Relaxed structures: AlSc4N5

One point defect at a time was put into AlSc4N5: N vacancy (site 3 of 3); Al vacancy; O interstitial. The perfect cell has 40 atoms. Its lattice was held, and the atoms relaxed.

A neutral N vacancy (site 3 of 3) in AlSc4N5 (R-3m), 40-atom cell, relaxed in r2SCAN:
{"group": "R-3m", "cell": {"a": 6.25, "c": 38.141}, "sites": [["Al", "3b", 0, 0, 0.5], ["Al", "9d", 0, 0.5, 0.5], ["N", "6c", 0, 0, 0.1962], ["N", "6c", 0, 0, 0.4016], ["N", "9e", 0, 0.5, 0], ["N", "18h", 0.0002, 0.5001, 0.196], ["N", "18h", 0.0018, 0.5009, 0.5982], ["Sc", "6c", 0, 0, 0.1026], ["Sc", "6c", 0, 0, 0.2995], ["Sc", "18h", 0.0016, 0.5008, 0.8967], ["Sc", "18h", 0.0077, 0.5038, 0.2979]]}

A neutral N vacancy (site 3 of 3) in AlSc4N5 (R-3m), 40-atom cell, relaxed in PBE:
{"group": "R-3m", "cell": {"a": 6.277, "c": 38.267}, "sites": [["Al", "3b", 0, 0, 0.5], ["Al", "9d", 0, 0.5, 0.5], ["N", "6c", 0, 0, 0.1963], ["N", "6c", 0, 0, 0.4015], ["N", "9e", 0, 0.5, 0], ["N", "18h", 0.0003, 0.5001, 0.1961], ["N", "18h", 0.0019, 0.501, 0.5983], ["Sc", "6c", 0, 0, 0.1025], ["Sc", "6c", 0, 0, 0.2995], ["Sc", "18h", 0.0017, 0.5009, 0.8967], ["Sc", "18h", 0.0078, 0.5039, 0.2979]]}

A neutral Al vacancy in AlSc4N5 (R-3m), 40-atom cell, spin-polarized, relaxed in r2SCAN:
{"group": "R-3m", "cell": {"a": 6.25, "c": 38.141}, "sites": [["Al", "9d", 0, 0.5, 0.5], ["N", "3a", 0, 0, 0], ["N", "6c", 0, 0, 0.1965], ["N", "6c", 0, 0, 0.4025], ["N", "9e", 0, 0.5, 0], ["N", "18h", 0.0007, 0.5004, 0.4018], ["N", "18h", 0.0219, 0.5109, 0.803], ["Sc", "6c", 0, 0, 0.1011], ["Sc", "6c", 0, 0, 0.2982], ["Sc", "18h", 0.0015, 0.5007, 0.2989], ["Sc", "18h", 0.0051, 0.5025, 0.105]]}

A neutral Al vacancy in AlSc4N5 (R-3m), 40-atom cell, spin-polarized, relaxed in PBE (doubtful):
{"group": "R-3m", "cell": {"a": 6.277, "c": 38.267}, "sites": [["Al", "9d", 0, 0.5, 0.5], ["N", "3a", 0, 0, 0], ["N", "6c", 0, 0, 0.1964], ["N", "6c", 0, 0, 0.4025], ["N", "9e", 0, 0.5, 0], ["N", "18h", 0.001, 0.5005, 0.4015], ["N", "18h", 0.0211, 0.5106, 0.8025], ["Sc", "6c", 0, 0, 0.1013], ["Sc", "6c", 0, 0, 0.2981], ["Sc", "18h", 0.0013, 0.5007, 0.2989], ["Sc", "18h", 0.0062, 0.5031, 0.1053]]}

A neutral O interstitial in AlSc4N5 (R-3m), 40-atom cell, relaxed in r2SCAN:
41
Lattice="-6.2504 0 0 3.1252 -5.413 0 3.1252 -1.8043 12.7136" pbc="T T T"
N -0.038 -5.417 0.045
N -1.6 -2.708 0.046
N 1.524 -2.708 0.046
N -0.038 -0.006 0.041
Sc -1.599 -4.512 1.343
Sc 1.523 -4.512 1.343
Sc -3.163 -1.798 1.334
Sc -0.038 -1.8 1.339
N -3.163 -3.601 2.631
N -0.038 -3.604 2.634
N -4.731 -0.889 2.643
N -1.596 -0.889 2.643
Sc -1.622 -2.69 3.907
Sc 1.546 -2.69 3.907
Sc -0.038 -5.393 3.978
Sc 3.087 -5.383 3.953
N -3.163 -1.832 5.17
N -0.038 -1.741 5.227
N -1.584 -4.476 5.268
N 1.508 -4.476 5.268
Al -0.038 -3.357 6.243
Al 3.087 -3.559 6.389
Al -1.59 -0.943 6.373
Al 1.514 -0.943 6.373
N -0.038 -5.813 7.429
N 3.087 -5.395 7.529
N -1.642 -2.61 7.486
N 1.566 -2.61 7.486
O -0.038 -4.429 7.627
Sc -0.038 -1.839 8.814
Sc -1.632 -4.549 8.871
Sc 1.556 -4.549 8.871
Sc -3.163 -1.907 8.879
N 1.529 -6.323 10.157
N 4.645 -6.323 10.157
N -0.038 -3.616 10.191
N 3.087 -3.642 10.154
Sc -0.038 -5.426 11.453
Sc 3.087 -5.44 11.464
Sc -1.593 -2.721 11.461
Sc 1.517 -2.721 11.461

A neutral O interstitial in AlSc4N5 (R-3m), 40-atom cell, relaxed in PBE:
41
Lattice="-6.2768 0 0 3.1384 -5.4359 0 3.1384 -1.812 12.7557" pbc="T T T"
N -0.038 -5.438 0.045
N -1.607 -2.719 0.047
N 1.53 -2.719 0.047
N -0.038 -0.007 0.041
Sc -1.605 -4.53 1.347
Sc 1.529 -4.53 1.347
Sc -3.177 -1.806 1.337
Sc -0.038 -1.807 1.341
N -3.177 -3.614 2.637
N -0.038 -3.62 2.641
N -4.751 -0.891 2.65
N -1.602 -0.891 2.65
Sc -1.63 -2.699 3.916
Sc 1.553 -2.699 3.916
Sc -0.038 -5.415 3.987
Sc 3.1 -5.405 3.96
N -3.177 -1.841 5.18
N -0.038 -1.745 5.237
N -1.591 -4.493 5.281
N 1.515 -4.493 5.281
Al -0.038 -3.372 6.259
Al 3.1 -3.574 6.41
Al -1.593 -0.945 6.392
Al 1.516 -0.945 6.392
N -0.038 -5.842 7.449
N -1.647 -2.623 7.516
N 1.57 -2.623 7.516
N 3.1 -5.418 7.558
O -0.038 -4.454 7.656
Sc -0.038 -1.848 8.846
Sc -1.643 -4.569 8.91
Sc 1.566 -4.569 8.91
Sc -3.177 -1.917 8.911
N 1.536 -6.349 10.194
N 4.664 -6.349 10.194
N 3.1 -3.655 10.191
N -0.038 -3.632 10.229
Sc 3.1 -5.465 11.505
Sc -0.038 -5.449 11.493
Sc -1.6 -2.732 11.502
Sc 1.524 -2.732 11.502
